Relaxed structures: SnSiO4

In SnSiO4, every Sn atom was replaced by Ge, Zr or Hf. Each began in the structure of SnSiO4, and the atoms and the lattice relaxed within its symmetry.

SnSiO4 (Cmmm), relaxed in BLYP (Quantum ESPRESSO):
{"group": "Cmmm", "cell": {"a": 6.378, "b": 6.569, "c": 3.005}, "sites": [["O", "4h", 0.2194, 0, 0.5], ["O", "4i", 0, 0.3238, 0], ["Si", "2c", 0, 0.5, 0.5], ["Sn", "2a", 0, 0, 0]]}

GeSiO4 (Cmmm), relaxed in BLYP (Quantum ESPRESSO):
{"group": "Cmmm", "cell": {"a": 6.193, "b": 6.274, "c": 2.82}, "sites": [["Ge", "2a", 0, 0, 0], ["O", "4h", 0.2024, 0, 0.5], ["O", "4i", 0, 0.3165, 0], ["Si", "2c", 0, 0.5, 0.5]]}

ZrSiO4 (Cmmm), unstable to distortion according to a learned potential, relaxed in BLYP (Quantum ESPRESSO):
{"group": "Cmmm", "cell": {"a": 6.456, "b": 6.672, "c": 3.013}, "sites": [["O", "4h", 0.2223, 0, 0.5], ["O", "4i", 0, 0.3226, 0], ["Si", "2c", 0, 0.5, 0.5], ["Zr", "2a", 0, 0, 0]]}

HfSiO4 (Cmmm), relaxed in BLYP (Quantum ESPRESSO):
{"group": "Cmmm", "cell": {"a": 6.422, "b": 6.637, "c": 3.009}, "sites": [["Hf", "2a", 0, 0, 0], ["O", "4h", 0.221, 0, 0.5], ["O", "4i", 0, 0.3217, 0], ["Si", "2c", 0, 0.5, 0.5]]}

GeSiO4 (Cmmm), held on the lattice of SnSiO4, relaxed in BLYP (Quantum ESPRESSO):
{"group": "Cmmm", "cell": {"a": 6.379, "b": 6.57, "c": 3.005}, "sites": [["Ge", "2a", 0, 0, 0], ["O", "4h", 0.1995, 0, 0.5], ["O", "4i", 0, 0.3212, 0], ["Si", "2c", 0, 0.5, 0.5]]}
